Relaxed structures: VMo8

In VMo8, every Mo atom was replaced by Ta or Re. Each began in the structure of VMo8, and the atoms and the lattice relaxed within its symmetry.

VMo8 (I4/mmm), relaxed in r2SCAN+SOC (our DFT code):
{"group": "I4/mmm", "cell": {"a": 9.394, "c": 3.134}, "sites": [["Mo", "8h", 0.1654, 0.1654, 0.5], ["Mo", "8i", 0, 0.3318, 0], ["V", "2a", 0, 0, 0]]}

VMo8 (I4/mmm), relaxed in HSE06 (our DFT code):
{"group": "I4/mmm", "cell": {"a": 9.345, "c": 3.117}, "sites": [["Mo", "8h", 0.1653, 0.1653, 0.5], ["Mo", "8i", 0, 0.3319, 0], ["V", "2a", 0, 0, 0]]}

VMo8 (I4/mmm), relaxed in HSE03 (our DFT code):
{"group": "I4/mmm", "cell": {"a": 9.35, "c": 3.119}, "sites": [["Mo", "8h", 0.1653, 0.1653, 0.5], ["Mo", "8i", 0, 0.3319, 0], ["V", "2a", 0, 0, 0]]}

VMo8 (I4/mmm), relaxed in vdW-DF2 (SIESTA):
{"group": "I4/mmm", "cell": {"a": 9.621, "c": 3.211}, "sites": [["Mo", "8h", 0.1651, 0.1651, 0.5], ["Mo", "8i", 0, 0.3318, 0], ["V", "2a", 0, 0, 0]]}

VTa8 (I4/mmm), relaxed in LDA (VASP):
{"group": "I4/mmm", "cell": {"a": 9.688, "c": 3.228}, "sites": [["Ta", "8h", 0.1615, 0.1615, 0.5], ["Ta", "8i", 0, 0.3316, 0], ["V", "2a", 0, 0, 0]]}

VTa8 (I4/mmm), relaxed in r2SCAN+SOC (our DFT code):
{"group": "I4/mmm", "cell": {"a": 9.826, "c": 3.273}, "sites": [["Ta", "8h", 0.1616, 0.1616, 0.5], ["Ta", "8i", 0, 0.3321, 0], ["V", "2a", 0, 0, 0]]}

VTa8 (I4/mmm), relaxed in HSE03 (our DFT code):
{"group": "I4/mmm", "cell": {"a": 9.842, "c": 3.273}, "sites": [["Ta", "8h", 0.1604, 0.1604, 0.5], ["Ta", "8i", 0, 0.3321, 0], ["V", "2a", 0, 0, 0]]}

VTa8 (I4/mmm), relaxed in vdW-DF2 (SIESTA):
{"group": "I4/mmm", "cell": {"a": 10.011, "c": 3.335}, "sites": [["Ta", "8h", 0.1618, 0.1618, 0.5], ["Ta", "8i", 0, 0.3317, 0], ["V", "2a", 0, 0, 0]]}

VRe8 (I4/mmm), unstable to distortion according to a learned potential, relaxed in LDA (VASP):
{"group": "I4/mmm", "cell": {"a": 9.218, "c": 3.035}, "sites": [["Re", "8h", 0.1618, 0.1618, 0.5], ["Re", "8i", 0, 0.333, 0], ["V", "2a", 0, 0, 0]]}

VRe8 (I4/mmm), unstable to distortion according to a learned potential, relaxed in r2SCAN+SOC (our DFT code):
{"group": "I4/mmm", "cell": {"a": 9.264, "c": 3.068}, "sites": [["Re", "8h", 0.1623, 0.1623, 0.5], ["Re", "8i", 0, 0.3331, 0], ["V", "2a", 0, 0, 0]]}

VRe8 (I4/mmm), unstable to distortion according to a learned potential, relaxed in HSE06 (our DFT code):
{"group": "I4/mmm", "cell": {"a": 9.24, "c": 3.049}, "sites": [["Re", "8h", 0.1613, 0.1613, 0.5], ["Re", "8i", 0, 0.3332, 0], ["V", "2a", 0, 0, 0]]}

VRe8 (I4/mmm), unstable to distortion according to a learned potential, relaxed in HSE03 (our DFT code):
{"group": "I4/mmm", "cell": {"a": 9.245, "c": 3.051}, "sites": [["Re", "8h", 0.1615, 0.1615, 0.5], ["Re", "8i", 0, 0.3332, 0], ["V", "2a", 0, 0, 0]]}

VRe8 (I4/mmm), unstable to distortion according to a learned potential, relaxed in vdW-DF2 (SIESTA):
{"group": "I4/mmm", "cell": {"a": 9.502, "c": 3.132}, "sites": [["Re", "8h", 0.1616, 0.1616, 0.5], ["Re", "8i", 0, 0.3332, 0], ["V", "2a", 0, 0, 0]]}

VTa8 (I4/mmm), held on the lattice of VMo8, relaxed in r2SCAN (our DFT code):
{"group": "I4/mmm", "cell": {"a": 9.393, "c": 3.134}, "sites": [["Ta", "8h", 0.1616, 0.1616, 0.5], ["Ta", "8i", 0, 0.332, 0], ["V", "2a", 0, 0, 0]]}

VTa8 (I4/mmm), held on the lattice of VMo8, relaxed in PBEsol (our DFT code):
{"group": "I4/mmm", "cell": {"a": 9.328, "c": 3.114}, "sites": [["Ta", "8h", 0.1618, 0.1618, 0.5], ["Ta", "8i", 0, 0.3319, 0], ["V", "2a", 0, 0, 0]]}

VTa8 (I4/mmm), held on the lattice of VMo8, relaxed in LDA (VASP):
{"group": "I4/mmm", "cell": {"a": 9.281, "c": 3.101}, "sites": [["Ta", "8h", 0.1616, 0.1616, 0.5], ["Ta", "8i", 0, 0.3318, 0], ["V", "2a", 0, 0, 0]]}

VTa8 (I4/mmm), held on the lattice of VMo8, relaxed in r2SCAN+SOC (our DFT code):
{"group": "I4/mmm", "cell": {"a": 9.394, "c": 3.134}, "sites": [["Ta", "8h", 0.1616, 0.1616, 0.5], ["Ta", "8i", 0, 0.3321, 0], ["V", "2a", 0, 0, 0]]}

VTa8 (I4/mmm), held on the lattice of VMo8, relaxed in HSE03 (our DFT code):
{"group": "I4/mmm", "cell": {"a": 9.35, "c": 3.119}, "sites": [["Ta", "8h", 0.1609, 0.1609, 0.5], ["Ta", "8i", 0, 0.3321, 0], ["V", "2a", 0, 0, 0]]}

VTa8 (I4/mmm), held on the lattice of VMo8, relaxed in vdW-DF2 (SIESTA):
{"group": "I4/mmm", "cell": {"a": 9.621, "c": 3.211}, "sites": [["Ta", "8h", 0.1617, 0.1617, 0.5], ["Ta", "8i", 0, 0.332, 0], ["V", "2a", 0, 0, 0]]}
